Crystal record: Y2Ga2AlBAs6 (C2)

Y2Ga2AlBAs6 was modelled from InGaAlAs3 (C2221; itself made from AlAs by substitution) by replacing In by Y, then replacing 50% of the Al by B in an ordered pattern.

How was it computed?
HSE06: hybrid DFT (our DFT code), gave the structure
r2SCAN: meta-GGA DFT (our DFT code), relaxed for itself
B3PW91: hybrid DFT (VASP), at the HSE06 geometry

Computing times, on virtual CPUs of a shared Intel Xeon server
Method | k-points | One run
HSE06 (our DFT code) | 3×3×3 | 4.2 min on 2 CPUs
r2SCAN (our DFT code) | 5×5×4 | 5.5 min on 4 CPUs
B3PW91 (VASP) | 3×3×3 | not given
One run is the wall time to compute the 12-atom cell from scratch, at fixed geometry with those k-points, plus any analysis of its bands, orbitals and charges, which differs between methods. Semilocal runs correct the energies, forces and stresses of HSE06 (our DFT code) for a coarse k-mesh, and a single run's time leaves them out.

B3PW91 is Becke's global hybrid of three parameters, with PW91 correlation. The HSE06 k-mesh is coarse, which can put its gap about 0.05 eV off.

Where are the atoms?
The crystal is monoclinic (C2). Its primitive cell in extended XYZ format, in Å:
12
Lattice="2.9131 -8.951 0.0165 2.9131 8.951 0.0165 0.0328 0 5.6306" pbc="T T T"
B 2.938 -4.463 4.239
Al 2.921 4.44 1.424
Ga 2.938 1.666 4.239
Ga 2.921 -1.715 1.424
As 4.479 3.272 5.377
As 1.723 0.004 0.07
As 1.689 -3.29 2.895
As 4.186 -3.29 5.584
As 1.397 3.272 3.102
As 4.12 0.004 2.778
Y 2.938 7.434 4.239
Y 2.921 -7.332 1.424

What is known of its stability?
At 0 K, HSE06 finds a vibration that is very soft or unstable.

What does the calculation predict?
Property | HSE06 | r2SCAN | B3PW91
Band gap (eV) | 1.32 | 0.91 | 1.70
Formation energy (eV/atom) | −0.439 | −0.448 | n/a
Volume per atom (Å³) | 24.47 | 24.45 | n/a
Harmonic-mean electron mass (m_e) | n/a | 0.254 | n/a

In HSE06 the gap is nearly direct. PBEsol in our DFT code disagrees on the formation energy, giving −0.278 eV/atom. Local-orbital LDA in the program CP2K disagrees on the formation energy, giving −0.295 eV/atom. The machine-learned potential MACE-MPA-0 has no result, as it relaxes the crystal to another structure.